Computed properties of Mg2Hf2Nb (I4/mmm)

Mg2Hf2Nb was built from Mg2Hf2Ti (I4/mmm) by replacing Ti by Nb.

How was it computed?
Structure relaxed by r2SCAN in the program VASP. Also run on that structure: v2-sregTM (VASP). Relaxed separately: PBEsol (VASP) and the machine-learned potential PET-OMat-S.

Computing times, on virtual CPUs of a shared Intel Xeon server
Method | k-points | One run
r2SCAN (VASP) | 11×11×11 | 3.6 min on 2 CPUs
PBEsol (VASP) | 11×11×11 | 2.8 min on 1 CPU
v2-sregTM (VASP) | 11×11×11 | 3.9 min on 1 CPU
SCAN (VASP) | 11×11×11 | 6.2 min on 1 CPU
PET-OMat-S | n/a | under 1 s on 1 CPU
One run is the wall time to compute the 5-atom cell from scratch, at fixed geometry with those k-points, plus any analysis of its bands, orbitals and charges, which differs between methods.

A machine-learned potential finds that this structure, once disturbed, distorts and gains at least 28 meV per atom. v2-sregTM is a simplified and regularised form of Tao and Mo's meta-GGA. The density of states is a broadened average over interpolated bands, and can be 20% or more from the value at the Fermi level itself.

Where are the atoms?
data_Mg2Hf2Nb
_symmetry_space_group_name_H-M 'I4/mmm'
_symmetry_Int_Tables_number 139
_cell_length_a 3.018
_cell_length_b 3.018
_cell_length_c 23.467
_cell_angle_alpha 90
_cell_angle_beta 90
_cell_angle_gamma 90
loop_
_atom_site_label
_atom_site_fract_x
_atom_site_fract_y
_atom_site_fract_z
Mg1 0 0 0.1982
Nb1 0 0 0
Hf1 0 0 0.4076

What does the calculation predict?
Method | Formation energy (eV/atom) | Volume per atom (Å³) | Density of states at E_F (states/eV per atom)
r2SCAN | 0.087 | 21.38 | 0.60
PBEsol | 0.095 | 20.85 | 0.72
PET-OMat-S | 0.092 | 21.77 | n/a
v2-sregTM | n/a | n/a | 0.68

It has no band gap in r2SCAN, and the states at the Fermi level are mainly Hf d and Nb d.

What is known of its stability?
At 0 K, PET-OMat-S finds almost no stiffness against one strain. In r2SCAN it is unstable against its elements.